Relaxed structures: HfTa4Nb5

Films of HfTa4Nb5 with (101) faces were cut to different thicknesses. Each has the bulk's composition, and bare surfaces. Indices refer to the conventional cell of the ordered crystal (P4/mmm). On the cubic axes of the simpler crystal in which Hf and Ta aren't told apart, (101) is of the type {510}. The in-plane lattice was held at the bulk's, and all atoms relaxed.

The (101) surface of HfTa4Nb5 (P4/mmm), 6.4 Å film, relaxed in r2SCAN:
20
Lattice="17.0448 0 0 0 3.3218 0 0 0 18.8215" pbc="T T F"
Ta 9.613 0 6.663
Nb 2.02 1.661 6.743
Ta 13.173 0 7.194
Nb 4.523 1.661 7.273
Hf 16.69 0 7.743
Nb 7.789 1.661 7.762
Nb 11.053 1.661 8.196
Ta 2.735 0 8.777
Nb 14.402 1.661 8.882
Ta 5.916 0 9.148
Ta 9.202 0 9.673
Nb 0.717 1.661 9.94
Ta 12.384 0 10.044
Nb 4.065 1.661 10.625
Hf 15.473 0 11.079
Nb 7.33 1.661 11.06
Nb 10.595 1.661 11.549
Ta 1.945 0 11.628
Nb 13.098 1.661 12.078
Ta 5.505 0 12.159

The (101) surface of HfTa4Nb5 (P4/mmm), 6.4 Å film, relaxed in PBEsol:
20
Lattice="16.936 0 0 0 3.2871 0 0 0 18.8215" pbc="T T F"
Ta 9.566 0 6.675
Nb 1.994 1.644 6.768
Ta 13.091 0 7.213
Nb 4.518 1.644 7.286
Hf 16.562 0 7.752
Nb 7.749 1.644 7.773
Nb 10.988 1.644 8.218
Ta 2.711 0 8.774
Nb 14.321 1.644 8.906
Ta 5.882 0 9.151
Ta 9.14 0 9.67
Nb 0.701 1.644 9.916
Ta 12.311 0 10.048
Nb 4.034 1.644 10.604
Nb 7.273 1.644 11.048
Hf 15.396 0 11.069
Nb 10.504 1.644 11.535
Ta 1.931 0 11.609
Ta 5.456 0 12.146
Nb 13.028 1.644 12.053

The (101) surface of HfTa4Nb5 (P4/mmm), 9.7 Å film, relaxed in r2SCAN:
30
Lattice="17.0448 0 0 0 3.3218 0 0 0 22.0461" pbc="T T F"
Ta 9.888 0 6.729
Nb 1.762 1.661 6.69
Ta 13.135 0 7.344
Nb 4.728 1.661 7.312
Hf 16.527 0 7.59
Nb 7.936 1.661 7.707
Nb 11.133 1.661 8.426
Ta 2.743 0 8.514
Nb 14.394 1.661 8.971
Ta 5.977 0 9.079
Nb 0.771 1.661 9.629
Ta 9.181 0 9.668
Ta 12.473 0 10.306
Nb 3.992 1.661 10.388
Hf 15.761 0 11.023
Nb 7.238 1.661 11.023
Ta 2.003 0 11.74
Nb 10.485 1.661 11.658
Ta 5.296 0 12.378
Nb 13.705 1.661 12.417
Ta 8.499 0 12.967
Nb 0.082 1.661 13.075
Ta 11.733 0 13.533
Nb 3.343 1.661 13.62
Nb 6.541 1.661 14.339
Hf 14.994 0 14.456
Ta 1.341 0 14.702
Nb 9.749 1.661 14.734
Ta 4.589 0 15.317
Nb 12.714 1.661 15.356

The (101) surface of HfTa4Nb5 (P4/mmm), 9.7 Å film, relaxed in PBEsol:
30
Lattice="16.936 0 0 0 3.2871 0 0 0 22.0461" pbc="T T F"
Nb 1.746 1.644 6.724
Ta 9.832 0 6.754
Nb 4.691 1.644 7.33
Ta 13.046 0 7.369
Hf 16.432 0 7.633
Nb 7.898 1.644 7.745
Ta 2.73 0 8.542
Nb 11.07 1.644 8.457
Nb 14.32 1.644 8.989
Ta 5.946 0 9.088
Ta 9.129 0 9.686
Nb 0.766 1.644 9.659
Ta 12.404 0 10.318
Nb 3.976 1.644 10.39
Hf 15.66 0 11.023
Nb 7.192 1.644 11.023
Ta 1.98 0 11.728
Nb 10.408 1.644 11.657
Ta 5.255 0 12.36
Nb 13.618 1.644 12.387
Ta 8.438 0 12.958
Nb 0.064 1.644 13.057
Ta 11.654 0 13.504
Nb 3.314 1.644 13.589
Nb 6.486 1.644 14.302
Hf 14.888 0 14.413
Ta 1.339 0 14.677
Nb 9.693 1.644 14.716
Ta 4.552 0 15.292
Nb 12.638 1.644 15.322
